Computed properties of K2Li2OI2 (I4/mmm)

K2Li2OI2 was derived from Na2Li2OI2 (I4/mmm; itself made from Na4OBr2 by substitution) by replacing Na by K.

The geometry is from PBEsol (VASP, 520 eV cutoff) under symmetry constraints. Single-point runs followed with the hybrid HSE06@PBE (GPAW). Values from the machine-learned potential SevenNet-0 follow a separate relaxation.

Computing times, on virtual CPUs of a shared server
Method | k-points | One run
PBEsol (VASP) | 6×6×6 | not given
HSE06@PBE (GPAW) | 3×3×3 | 2.5 min on 2 CPUs
SevenNet-0 | n/a | under 1 s on 1 CPU
One run is the wall time to compute the 7-atom cell from scratch, at fixed geometry with those k-points, plus any analysis of its bands, orbitals and charges, which differs between methods.

The cell's proportions changed by 24% as it relaxed. A machine-learned potential finds that this structure, once disturbed, distorts and gains at least 49 meV per atom. Spin-orbit coupling is left out of the properties listed below, though the crystal holds I. The formation energy's elemental references include the I2 molecule.

data_K2Li2OI2
_symmetry_space_group_name_H-M 'I4/mmm'
_symmetry_Int_Tables_number 139
_cell_length_a 5.506
_cell_length_b 5.506
_cell_length_c 13.241
_cell_angle_alpha 90
_cell_angle_beta 90
_cell_angle_gamma 90
loop_
_atom_site_label
_atom_site_fract_x
_atom_site_fract_y
_atom_site_fract_z
Li1 0 0 0.1327
O1 0 0 0
K1 0 0.5 0
I1 0 0 0.3354

At 0 K, SevenNet-0 finds it unstable against strain.

Band gap (eV): PBEsol gives 2.76, HSE06@PBE gives 4.30
Formation energy (eV/atom): PBEsol gives −1.447, SevenNet-0 gives −1.385
Volume per atom (Å³): PBEsol gives 28.67, SevenNet-0 gives 30.72
Harmonic-mean electron mass (m_e): PBEsol gives 0.342

In PBEsol the gap is nearly direct; the valence edge is mainly O p; the conduction edge is mainly I s and K s.